Co3CuAg2Sn2 (Pmm2)

This crystal was modelled from Co3Cu3Sn2 (Pmm2; itself made from Ni3Fe by substitution) by replacing 66.7% of the Cu by Ag in an ordered pattern.

PBEsol: plane-wave DFT (VASP), gave the structure
PET-OMat-S: machine-learned potential, relaxed for itself

Computing times, on virtual CPUs of a shared server
Method | k-points | One run
PBEsol (VASP) | 9×7×8 | 3.2 min on 8 CPUs
PET-OMat-S | n/a | under 1 s on 1 CPU
One run is the wall time to compute the 8-atom cell from scratch, at fixed geometry with those k-points, plus any analysis of its bands, orbitals and charges, which differs between methods.

A machine-learned potential finds that this structure, once disturbed, distorts and gains at least 9 meV per atom. The density of states is a broadened average over interpolated bands, and can be 20% or more from the value at the Fermi level itself. The spins were started parallel, and another order may lie lower.

Property | PBEsol | PET-OMat-S
Formation energy (eV/atom) | 0.182 | 0.213
Spin moment per atom (μB) | 0.41 | n/a
Volume per atom (Å³) | 14.48 | 15.26
Bulk modulus (GPa) | n/a | 110
Density of states within 0.4 eV of E_F (states/eV per atom) | 0.96 | n/a

It has no band gap in PBEsol, and the states at the Fermi level are mainly Co d.

At 0 K, PET-OMat-S finds it unstable, with imaginary vibration in a supercell of 64 atoms (down to 41i cm⁻¹). In PBEsol it is unstable against its elements.

The crystal is orthorhombic (Pmm2). Its primitive cell in POSCAR format:
Co3CuAg2Sn2
1.0
4.4031 0 0
0 0 -5.4189
0 4.8563 0
Co Cu Ag Sn
3 1 2 2
Direct
0 0 0.8377
0 0.7523 0.3281
0 0.2477 0.3281
0.5 0.5 0.1915
0.5 0.2486 0.652
0.5 0.7514 0.652
0.5 0 0.1563
0 0.5 0.8544